Relaxed structures from a DFT study of As on O's site in HfO2 (Pca21)

They can include metastable forms and reference structures, such as a clean host or a free molecule. Learned potentials proposed many of the starting structures, and made any amorphous part.

A periodic cell (AsHf32O63, charge +4, net moment 1 μB), relaxed in DD-RSH-CAM:
96
Lattice="10.4923 0 0 5.2462 -10.0601 0 5.2462 0 -10.1175" pbc="T T T"
Hf 8.051 -1.169 -10.097
O 11.92 -9.987 -8.891
O 11.891 -5.215 -8.861
O 17.135 -5.24 -8.851
O 9.182 -4.755 -8.906
O 14.512 -4.822 -8.858
O 11.899 -0.23 -8.862
O 14.583 -9.893 -8.825
O 19.891 -9.603 -8.771
O 5.95 -2.822 -8.355
O 16.428 -7.859 -8.345
O 13.736 -7.22 -8.337
O 11.171 -2.944 -8.291
O 8.528 -2.113 -8.265
O 13.831 -2.065 -8.329
O 8.697 -7.268 -8.143
As 10.148 -8.249 -7.662
Hf 15.532 -6.176 -7.577
Hf 10.345 -5.686 -7.553
Hf 7.629 -3.815 -7.597
Hf 13.003 -3.787 -7.572
Hf 10.317 -1.249 -7.566
Hf 13.123 -8.95 -7.496
Hf 17.919 -8.949 -7.511
Hf 5.1 -1.231 -7.509
O 9.031 -9.867 -6.322
O 14.356 -9.92 -6.273
O 6.441 -5.21 -6.338
O 11.744 -5.097 -6.281
O 14.322 -4.851 -6.32
O 9.069 -4.763 -6.312
O 6.507 -0.235 -6.303
O 11.635 -0.162 -6.308
O 9.88 -7.221 -6.015
O 7.116 -7.865 -5.762
O 12.408 -7.883 -5.822
O 15 -7.242 -5.828
O 7.131 -2.866 -5.792
O 12.412 -2.788 -5.812
O 4.537 -2.19 -5.814
O 9.79 -2.178 -5.756
Hf 8.014 -6.187 -5.067
Hf 10.749 -8.943 -4.962
Hf 15.877 -8.873 -4.968
Hf 13.306 -6.216 -5.027
Hf 5.413 -3.872 -5.032
Hf 10.7 -3.789 -4.97
Hf 8.051 -1.232 -5.026
Hf 13.293 -1.18 -5.011
O 9.334 -9.912 -3.779
O 14.532 -9.908 -3.756
O 6.679 -5.251 -3.813
O 11.934 -5.208 -3.778
O 9.3 -4.878 -3.816
O 14.556 -4.878 -3.788
O 6.688 -0.188 -3.782
O 11.938 -0.168 -3.81
O 8.664 -7.26 -3.395
O 11.27 -7.872 -3.281
O 13.879 -7.239 -3.269
O 5.988 -2.88 -3.252
O 3.378 -2.2 -3.272
O 8.619 -2.225 -3.259
O 5.974 -7.925 -3.174
O 11.259 -2.855 -3.232
Hf 7.78 -8.895 -2.565
Hf 12.975 -8.888 -2.506
Hf 5.101 -6.217 -2.51
Hf 10.35 -6.203 -2.539
Hf 7.724 -3.894 -2.547
Hf 12.995 -3.86 -2.511
Hf 5.103 -1.21 -2.507
Hf 10.333 -1.214 -2.537
O 9.102 -9.881 -1.251
O 6.491 -5.213 -1.276
O 11.745 -5.235 -1.269
O 3.867 -4.869 -1.277
O 9.121 -4.848 -1.286
O 1.283 -0.258 -1.332
O 6.485 -0.189 -1.27
O 14.364 -9.898 -1.243
O 7.156 -7.875 -0.762
O 9.766 -7.223 -0.775
O 12.418 -7.89 -0.711
O 4.538 -7.201 -0.672
O 1.936 -2.874 -0.701
O 7.151 -2.856 -0.745
O 4.529 -2.17 -0.712
O 9.782 -2.171 -0.722
Hf 5.478 -8.954 -0.273
Hf 13.252 -6.174 -0.054
Hf 5.422 -3.848 -0.054
Hf 10.652 -8.902 -0.031
Hf 8.062 -6.2 -0.019
Hf 10.675 -3.864 -0.028
Hf 8.008 -1.227 -0.044

A periodic cell (AsHf32O63, charge +3), relaxed in DD-RSH-CAM:
96
Lattice="10.4923 0 0 5.2462 -10.0601 0 5.2462 0 -10.1175" pbc="T T T"
Hf 15.869 -3.898 -10.105
O 6.587 -0.282 -8.988
O 14.683 -9.995 -8.93
O 11.822 -5.208 -8.894
O 9.114 -4.592 -8.895
O 11.979 -0.151 -8.857
O 19.807 -9.81 -8.847
O 17.107 -5.219 -8.837
O 14.468 -4.98 -8.837
O 16.412 -7.862 -8.329
O 8.666 -7.12 -8.318
O 5.867 -2.879 -8.301
O 11.169 -2.892 -8.348
O 13.798 -2.179 -8.333
O 13.502 -7.379 -8.232
O 8.457 -1.947 -8.145
Hf 13.165 -9.535 -7.672
Hf 18.208 -8.831 -7.586
As 11.809 -7.514 -7.599
Hf 12.924 -3.856 -7.578
Hf 7.575 -3.736 -7.577
Hf 5.02 -1.178 -7.589
Hf 15.605 -6.185 -7.515
Hf 10.051 -5.762 -7.522
Hf 10.464 -1.237 -7.524
O 9.1 -9.85 -6.334
O 6.404 -5.17 -6.323
O 11.642 -5.098 -6.295
O 14.284 -4.844 -6.312
O 6.506 -0.267 -6.345
O 11.762 -0.137 -6.336
O 14.452 -9.948 -6.242
O 8.955 -4.726 -6.236
O 12.375 -7.844 -5.925
O 7.141 -7.839 -5.808
O 9.783 -7.178 -5.819
O 15.006 -7.206 -5.773
O 12.378 -2.787 -5.84
O 4.514 -2.164 -5.796
O 7.119 -2.849 -5.735
O 9.811 -2.187 -5.748
Hf 13.286 -1.168 -5.058
Hf 10.607 -8.909 -5.043
Hf 15.931 -8.877 -5.031
Hf 8.027 -6.216 -4.999
Hf 13.326 -6.147 -4.992
Hf 5.395 -3.823 -5.024
Hf 10.674 -3.812 -4.963
Hf 8.065 -1.232 -4.997
O 9.281 -9.872 -3.8
O 14.525 -9.883 -3.772
O 6.653 -5.218 -3.795
O 11.936 -5.2 -3.763
O 9.306 -4.876 -3.762
O 14.533 -4.859 -3.779
O 6.651 -0.171 -3.825
O 11.914 -0.174 -3.817
O 11.232 -7.87 -3.328
O 13.845 -7.229 -3.287
O 3.346 -2.181 -3.261
O 8.607 -2.212 -3.257
O 5.976 -7.902 -3.229
O 8.589 -7.217 -3.239
O 5.971 -2.86 -3.24
O 11.249 -2.854 -3.223
Hf 7.715 -8.902 -2.521
Hf 12.948 -8.895 -2.55
Hf 5.08 -6.242 -2.513
Hf 10.345 -6.222 -2.512
Hf 7.706 -3.877 -2.536
Hf 12.973 -3.857 -2.494
Hf 5.087 -1.179 -2.539
Hf 10.328 -1.2 -2.546
O 9.094 -9.89 -1.284
O 14.341 -9.897 -1.283
O 6.493 -5.249 -1.291
O 11.7 -5.226 -1.253
O 3.86 -4.892 -1.267
O 9.087 -4.847 -1.26
O 1.239 -0.232 -1.336
O 6.483 -0.196 -1.287
O 12.405 -7.866 -0.764
O 4.522 -2.206 -0.76
O 7.106 -7.93 -0.652
O 4.535 -7.237 -0.704
O 9.736 -7.227 -0.707
O 1.912 -2.914 -0.681
O 7.152 -2.868 -0.74
O 9.792 -2.178 -0.724
Hf 5.363 -9.009 -0.144
Hf 8.006 -6.195 -0.07
Hf 5.43 -3.865 -0.059
Hf 2.812 -1.243 -0.086
Hf 10.716 -8.886 -0.028
Hf 13.258 -6.189 -0.001
Hf 8.037 -1.202 -0.008

A periodic cell (AsHf32O63, charge +2, net moment 1 μB), relaxed in DD-RSH-CAM:
96
Lattice="10.4923 0 0 5.2462 -10.0601 0 5.2462 0 -10.1175" pbc="T T T"
Hf 13.285 -6.225 -10.113
Hf 8.06 -1.181 -10.114
O 19.778 -9.833 -8.898
O 9.201 -4.795 -8.868
O 11.898 -0.231 -8.854
O 6.681 -0.048 -8.897
O 14.581 -9.898 -8.833
O 11.893 -5.219 -8.811
O 17.148 -5.245 -8.843
O 14.523 -4.862 -8.842
O 16.491 -7.868 -8.321
O 13.747 -7.255 -8.32
O 11.175 -2.93 -8.276
O 5.939 -2.828 -8.337
O 8.554 -2.133 -8.27
O 13.828 -2.139 -8.334
O 8.79 -7.308 -8.172
As 10.412 -8.205 -8.068
Hf 15.557 -6.201 -7.568
Hf 7.625 -3.81 -7.593
Hf 13.001 -3.814 -7.564
Hf 5.087 -1.167 -7.561
Hf 10.34 -1.233 -7.565
Hf 13.112 -8.998 -7.51
Hf 18.064 -8.966 -7.521
Hf 10.316 -5.747 -7.436
O 9.042 -9.915 -6.31
O 14.376 -9.912 -6.298
O 6.445 -5.214 -6.328
O 14.329 -4.862 -6.316
O 9.045 -4.705 -6.277
O 6.533 -0.256 -6.318
O 11.678 -0.166 -6.326
O 11.75 -5.098 -6.242
O 7.161 -7.884 -5.758
O 12.442 -7.894 -5.812
O 15.026 -7.227 -5.805
O 7.142 -2.868 -5.778
O 12.409 -2.801 -5.793
O 4.542 -2.195 -5.82
O 9.826 -7.025 -5.661
O 9.805 -2.148 -5.731
Hf 10.679 -8.833 -5.128
Hf 15.904 -8.881 -5.008
Hf 8.042 -6.197 -5.026
Hf 13.296 -6.207 -5.028
Hf 5.42 -3.857 -5.038
Hf 8.026 -1.206 -5.03
Hf 13.307 -1.182 -5.026
Hf 10.684 -3.784 -4.949
O 9.313 -9.856 -3.808
O 14.516 -9.89 -3.806
O 6.658 -5.221 -3.778
O 11.931 -5.196 -3.759
O 14.54 -4.852 -3.786
O 9.286 -4.831 -3.763
O 6.652 -0.168 -3.808
O 11.916 -0.179 -3.828
O 11.221 -7.868 -3.292
O 13.853 -7.216 -3.284
O 5.98 -2.852 -3.251
O 3.371 -2.173 -3.254
O 8.594 -2.207 -3.254
O 5.952 -7.934 -3.194
O 8.574 -7.188 -3.238
O 11.254 -2.853 -3.215
Hf 7.772 -8.908 -2.569
Hf 12.928 -8.875 -2.56
Hf 10.314 -1.203 -2.57
Hf 5.091 -6.205 -2.531
Hf 10.33 -6.212 -2.53
Hf 7.708 -3.88 -2.513
Hf 12.989 -3.849 -2.502
Hf 5.106 -1.159 -2.538
O 1.298 -0.294 -1.354
O 9.112 -9.873 -1.259
O 14.33 -9.919 -1.334
O 11.732 -5.233 -1.255
O 3.855 -4.859 -1.264
O 6.48 -0.181 -1.271
O 6.465 -5.225 -1.244
O 9.094 -4.854 -1.247
O 7.147 -7.898 -0.769
O 4.484 -7.218 -0.785
O 12.412 -7.886 -0.726
O 9.779 -7.213 -0.72
O 1.943 -2.894 -0.678
O 7.155 -2.865 -0.711
O 4.545 -2.174 -0.72
O 9.789 -2.178 -0.741
Hf 5.425 -8.947 -0.346
Hf 10.674 -8.893 -0.007
Hf 13.261 -6.176 -0.048
Hf 5.424 -3.85 -0.014
Hf 10.657 -3.865 -0.009
Hf 8.036 -1.196 -0.028

A periodic cell (AsHf32O63, charge +1), relaxed in DD-RSH-CAM:
96
Lattice="10.4923 0 0 5.2462 -10.0601 0 5.2462 0 -10.1175" pbc="T T T"
Hf 18.529 -6.205 -10.108
Hf 15.881 -3.897 -10.099
O 14.595 -9.924 -8.854
O 19.797 -9.829 -8.916
O 11.878 -5.101 -8.853
O 9.171 -4.65 -8.869
O 6.657 -0.31 -8.927
O 11.942 -0.154 -8.863
O 17.141 -5.212 -8.828
O 14.499 -5.015 -8.822
O 13.189 -7.417 -8.371
O 16.376 -7.864 -8.312
O 8.617 -7.111 -8.27
O 5.884 -2.892 -8.287
O 11.194 -2.859 -8.302
O 13.827 -2.17 -8.341
As 11.29 -7.75 -8.209
O 8.545 -2.068 -8.204
Hf 18.205 -8.837 -7.605
Hf 12.974 -3.834 -7.555
Hf 7.615 -3.749 -7.572
Hf 5.069 -1.141 -7.63
Hf 13.094 -9.293 -7.514
Hf 15.661 -6.145 -7.504
Hf 10.155 -5.743 -7.468
Hf 10.414 -1.207 -7.544
O 9.138 -9.822 -6.383
O 11.78 -0.151 -6.352
O 6.435 -5.172 -6.296
O 11.692 -5.129 -6.278
O 14.318 -4.86 -6.309
O 6.531 -0.313 -6.322
O 14.455 -9.959 -6.241
O 8.972 -4.704 -6.209
O 7.166 -7.848 -5.813
O 15.024 -7.226 -5.843
O 12.413 -2.81 -5.787
O 4.53 -2.162 -5.824
O 9.792 -7.072 -5.682
O 7.136 -2.856 -5.73
O 9.834 -2.176 -5.722
O 12.539 -8.018 -5.61
Hf 15.939 -8.892 -5.055
Hf 10.715 -8.81 -5.121
Hf 13.331 -1.146 -5.081
Hf 8.037 -6.206 -4.989
Hf 13.289 -6.243 -5.031
Hf 5.393 -3.814 -5.014
Hf 8.06 -1.225 -4.99
Hf 10.694 -3.813 -4.943
O 9.308 -9.859 -3.844
O 14.541 -9.886 -3.784
O 6.657 -5.2 -3.772
O 11.937 -5.219 -3.757
O 14.539 -4.861 -3.78
O 6.661 -0.189 -3.797
O 11.917 -0.192 -3.845
O 9.306 -4.848 -3.731
O 5.972 -7.896 -3.3
O 13.844 -7.207 -3.264
O 3.356 -2.178 -3.271
O 11.185 -7.893 -3.232
O 8.57 -7.189 -3.217
O 11.249 -2.872 -3.198
O 5.969 -2.847 -3.234
O 8.608 -2.216 -3.245
Hf 7.735 -8.914 -2.579
Hf 12.936 -8.879 -2.562
Hf 5.093 -1.142 -2.554
Hf 5.078 -6.235 -2.534
Hf 10.325 -6.22 -2.488
Hf 7.708 -3.876 -2.511
Hf 12.99 -3.867 -2.496
Hf 10.327 -1.204 -2.549
O 1.271 -0.27 -1.356
O 9.097 -9.875 -1.282
O 14.303 -9.936 -1.327
O 6.457 -5.234 -1.257
O 3.863 -4.876 -1.25
O 6.466 -0.182 -1.275
O 11.703 -5.229 -1.239
O 9.067 -4.849 -1.228
O 7.106 -7.91 -0.857
O 4.47 -7.272 -0.817
O 12.389 -7.878 -0.718
O 9.722 -7.215 -0.67
O 1.932 -2.913 -0.667
O 7.157 -2.854 -0.734
O 4.545 -2.173 -0.741
O 9.8 -2.186 -0.721
Hf 5.392 -8.989 -0.252
Hf 10.674 -8.889 -0.014
Hf 7.944 -6.227 -0.043
Hf 5.433 -3.831 -0.025
Hf 2.82 -1.216 -0.033
Hf 8.036 -1.177 -0.014

A periodic cell (AsHf32O63, net moment 1 μB), relaxed in DD-RSH-CAM:
96
Lattice="10.4923 0 0 5.2462 -10.0601 0 5.2462 0 -10.1175" pbc="T T T"
Hf 13.256 -6.248 -10.09
Hf 18.506 -6.207 -10.103
O 14.589 -9.934 -8.866
O 19.754 -9.882 -8.945
O 17.088 -5.209 -8.86
O 9.171 -4.691 -8.888
O 6.7 -0.258 -8.928
O 11.92 -0.186 -8.869
O 11.869 -5.185 -8.832
O 14.491 -4.877 -8.839
O 16.422 -7.905 -8.308
O 13.773 -7.274 -8.299
O 11.195 -2.891 -8.304
O 5.912 -2.845 -8.316
O 13.83 -2.161 -8.327
O 8.474 -7.065 -8.242
O 8.571 -2.129 -8.247
As 10.894 -8.016 -7.989
Hf 13.133 -9.078 -7.561
Hf 18.187 -8.852 -7.6
Hf 15.554 -6.212 -7.571
Hf 7.599 -3.793 -7.59
Hf 12.979 -3.829 -7.568
Hf 10.388 -1.213 -7.566
Hf 5.104 -1.111 -7.614
Hf 10.208 -5.759 -7.488
O 9.108 -9.865 -6.361
O 11.756 -0.162 -6.354
O 14.438 -9.923 -6.291
O 6.42 -5.203 -6.326
O 11.699 -5.127 -6.273
O 14.309 -4.862 -6.316
O 6.585 -0.31 -6.327
O 8.991 -4.712 -6.244
O 7.185 -7.887 -5.771
O 15.062 -7.203 -5.773
O 12.413 -2.815 -5.785
O 4.546 -2.17 -5.818
O 7.145 -2.876 -5.748
O 9.822 -2.162 -5.738
O 12.55 -7.98 -5.649
O 9.798 -7.029 -5.576
Hf 10.716 -8.814 -5.157
Hf 13.324 -1.153 -5.079
Hf 15.94 -8.893 -5.049
Hf 8.021 -6.199 -5.012
Hf 13.295 -6.222 -5.027
Hf 5.404 -3.843 -5.042
Hf 10.681 -3.81 -4.96
Hf 8.047 -1.204 -5.037
O 14.525 -9.882 -3.809
O 9.301 -9.846 -3.84
O 6.645 -5.209 -3.774
O 11.928 -5.206 -3.769
O 14.535 -4.854 -3.785
O 6.649 -0.182 -3.813
O 11.914 -0.189 -3.84
O 9.283 -4.826 -3.743
O 11.197 -7.886 -3.251
O 3.35 -2.17 -3.268
O 8.587 -2.202 -3.251
O 5.957 -7.919 -3.236
O 8.539 -7.172 -3.187
O 13.837 -7.198 -3.242
O 5.964 -2.854 -3.243
O 11.238 -2.862 -3.214
Hf 7.739 -8.909 -2.563
Hf 12.927 -8.881 -2.569
Hf 10.314 -1.194 -2.564
Hf 5.091 -1.149 -2.566
Hf 5.077 -6.221 -2.521
Hf 10.313 -6.22 -2.519
Hf 7.701 -3.877 -2.51
Hf 12.98 -3.863 -2.503
O 1.266 -0.267 -1.355
O 9.102 -9.881 -1.282
O 14.318 -9.918 -1.336
O 11.698 -5.224 -1.263
O 3.851 -4.872 -1.263
O 6.469 -0.189 -1.285
O 6.458 -5.24 -1.25
O 9.065 -4.867 -1.231
O 7.141 -7.925 -0.754
O 4.493 -7.243 -0.767
O 4.553 -2.186 -0.75
O 12.401 -7.895 -0.723
O 9.768 -7.213 -0.703
O 1.931 -2.903 -0.688
O 7.161 -2.873 -0.718
O 9.789 -2.179 -0.745
Hf 5.4 -8.968 -0.223
Hf 10.677 -8.896 -0.012
Hf 5.427 -3.851 -0.031
Hf 10.633 -3.88 -0.001
Hf 2.819 -1.214 -0.021
Hf 8.038 -1.181 -0.014

A periodic cell (AsHf32O63, charge -1), relaxed in DD-RSH-CAM:
96
Lattice="10.4923 0 0 5.2462 -10.0601 0 5.2462 0 -10.1175" pbc="T T T"
Hf 18.508 -6.206 -10.095
Hf 10.639 -3.825 -10.112
Hf 15.874 -3.799 -10.089
Hf 8.01 -1.139 -10.086
O 6.36 -0.544 -9.157
O 19.568 -9.825 -8.951
O 17.109 -5.185 -8.855
O 14.491 -4.766 -8.854
O 9.202 -4.736 -8.859
O 11.802 -0.19 -8.875
O 14.467 -9.821 -8.787
O 11.869 -5.176 -8.828
O 13.915 -7.08 -8.391
O 16.428 -7.871 -8.322
O 11.196 -2.867 -8.292
O 8.562 -2.135 -8.29
O 13.811 -2.13 -8.315
O 8.474 -7.064 -8.242
O 5.895 -2.901 -8.207
As 11.121 -8.216 -7.92
Hf 18.181 -8.859 -7.625
Hf 15.607 -6.104 -7.634
Hf 7.636 -3.794 -7.568
Hf 12.969 -3.817 -7.578
Hf 10.333 -1.191 -7.586
Hf 5.102 -1.029 -7.625
Hf 10.223 -5.953 -7.503
Hf 13.476 -8.596 -7.219
O 11.767 -0.186 -6.37
O 9.073 -9.872 -6.336
O 6.433 -5.226 -6.291
O 11.708 -5.18 -6.268
O 14.339 -4.867 -6.311
O 9.026 -4.776 -6.268
O 6.614 -0.339 -6.292
O 14.505 -9.991 -6.214
O 14.898 -7.371 -6
O 7.151 -7.872 -5.771
O 12.42 -2.855 -5.767
O 4.547 -2.159 -5.768
O 9.794 -2.215 -5.778
O 7.18 -2.919 -5.708
O 9.782 -7.063 -5.581
O 12.547 -7.947 -5.436
Hf 10.691 -8.857 -5.168
Hf 13.319 -1.173 -5.083
Hf 15.983 -8.929 -5.043
Hf 8.02 -6.19 -5.003
Hf 13.275 -6.124 -4.964
Hf 5.414 -3.818 -5.038
Hf 10.659 -3.833 -4.997
Hf 8.023 -1.2 -5.037
O 11.906 -0.177 -3.863
O 14.512 -9.857 -3.788
O 9.279 -9.84 -3.825
O 6.639 -5.193 -3.755
O 9.273 -4.813 -3.753
O 14.536 -4.843 -3.781
O 6.628 -0.18 -3.791
O 11.913 -5.185 -3.743
O 5.942 -7.869 -3.294
O 11.154 -7.882 -3.199
O 13.837 -7.157 -3.21
O 8.521 -7.146 -3.183
O 5.936 -2.835 -3.233
O 11.204 -2.842 -3.235
O 3.323 -2.152 -3.243
O 8.556 -2.183 -3.24
Hf 7.711 -8.883 -2.561
Hf 12.895 -8.856 -2.572
Hf 10.281 -1.178 -2.556
Hf 5.072 -6.209 -2.483
Hf 10.294 -6.202 -2.498
Hf 7.679 -3.849 -2.501
Hf 12.941 -3.815 -2.466
Hf 5.064 -1.136 -2.541
O 1.229 -0.18 -1.424
O 14.278 -9.905 -1.325
O 9.07 -9.845 -1.255
O 3.818 -4.845 -1.252
O 6.434 -0.158 -1.275
O 6.42 -5.195 -1.237
O 11.663 -5.177 -1.24
O 9.032 -4.843 -1.239
O 7.094 -7.873 -0.795
O 9.742 -2.163 -0.759
O 12.371 -7.874 -0.716
O 4.485 -7.216 -0.726
O 9.742 -7.185 -0.716
O 7.126 -2.856 -0.712
O 1.904 -2.843 -0.695
O 4.525 -2.157 -0.729
Hf 5.369 -8.991 -0.164
Hf 10.628 -8.87 -0.001
Hf 7.977 -6.206 -0.008
Hf 7.987 -1.15 -0.004

A periodic cell (AsHf32O63, charge +4, atomic moments summing to 0.7 μB), relaxed in r2SCAN:
96
Lattice="10.4923 0 0 5.2462 -10.0601 0 5.2462 0 -10.1175" pbc="T T T"
Hf 15.923 -3.862 -10.099
O 14.508 -9.868 -8.87
O 19.755 -9.84 -8.855
O 14.542 -5.106 -8.891
O 9.282 -4.79 -8.863
O 6.549 -0.305 -8.913
O 11.887 -0.213 -8.863
O 12.009 -5.476 -8.792
O 17.211 -5.206 -8.826
O 13.808 -2.207 -8.352
O 16.351 -7.874 -8.33
O 8.556 -7.226 -8.331
O 11.198 -2.96 -8.322
O 5.895 -2.927 -8.252
O 8.54 -2.082 -8.283
O 11.307 -7.856 -8.14
As 12.797 -6.852 -7.662
Hf 12.953 -9.414 -7.561
Hf 18.153 -8.914 -7.584
Hf 7.696 -3.786 -7.57
Hf 4.993 -1.218 -7.604
Hf 10.378 -1.233 -7.582
Hf 10.065 -6.142 -7.519
Hf 15.755 -6.137 -7.501
Hf 12.957 -3.797 -7.516
O 14.367 -9.981 -6.286
O 9.066 -9.871 -6.342
O 6.493 -5.177 -6.274
O 11.654 -5.217 -6.315
O 9.019 -4.861 -6.311
O 14.374 -4.79 -6.313
O 6.444 -0.293 -6.316
O 11.701 -0.186 -6.324
O 12.51 -7.891 -5.977
O 7.142 -7.854 -5.817
O 9.755 -7.218 -5.752
O 15.042 -7.197 -5.817
O 12.416 -2.843 -5.803
O 4.516 -2.16 -5.782
O 9.8 -2.232 -5.806
O 7.18 -2.858 -5.744
Hf 10.644 -8.902 -5.074
Hf 15.929 -8.876 -5.037
Hf 8.015 -6.215 -4.978
Hf 13.371 -6.145 -4.966
Hf 5.432 -3.8 -5.032
Hf 10.67 -3.848 -5.013
Hf 8.085 -1.238 -4.971
Hf 13.286 -1.153 -5.038
O 14.558 -9.871 -3.781
O 9.301 -9.828 -3.816
O 6.664 -5.191 -3.763
O 11.955 -5.185 -3.779
O 9.314 -4.853 -3.812
O 14.556 -4.833 -3.788
O 6.677 -0.16 -3.821
O 11.931 -0.159 -3.793
O 11.27 -7.838 -3.378
O 5.996 -7.859 -3.26
O 13.878 -7.21 -3.27
O 11.235 -2.834 -3.259
O 8.587 -7.157 -3.164
O 5.982 -2.813 -3.25
O 8.627 -2.167 -3.221
O 3.352 -2.144 -3.241
Hf 10.399 -6.192 -2.567
Hf 5.098 -1.132 -2.554
Hf 7.719 -8.872 -2.515
Hf 12.967 -8.887 -2.544
Hf 5.1 -6.201 -2.516
Hf 7.703 -3.815 -2.546
Hf 12.968 -3.821 -2.509
Hf 10.369 -1.164 -2.516
O 9.116 -9.867 -1.282
O 14.367 -9.845 -1.272
O 6.491 -5.2 -1.257
O 11.724 -5.219 -1.25
O 3.86 -4.833 -1.273
O 9.151 -4.756 -1.333
O 1.244 -0.167 -1.281
O 6.496 -0.189 -1.29
O 12.4 -7.873 -0.762
O 9.786 -7.208 -0.754
O 7.169 -7.893 -0.662
O 4.559 -7.193 -0.705
O 1.914 -2.867 -0.7
O 7.168 -2.865 -0.713
O 4.54 -2.17 -0.737
O 9.816 -2.15 -0.692
Hf 8.098 -6.132 -0.28
Hf 5.386 -8.914 -0.055
Hf 2.805 -1.18 -0.066
Hf 10.686 -8.887 -0.025
Hf 13.283 -6.189 -0.032
Hf 5.393 -3.807 -0.046
Hf 8.054 -1.163 -0.037
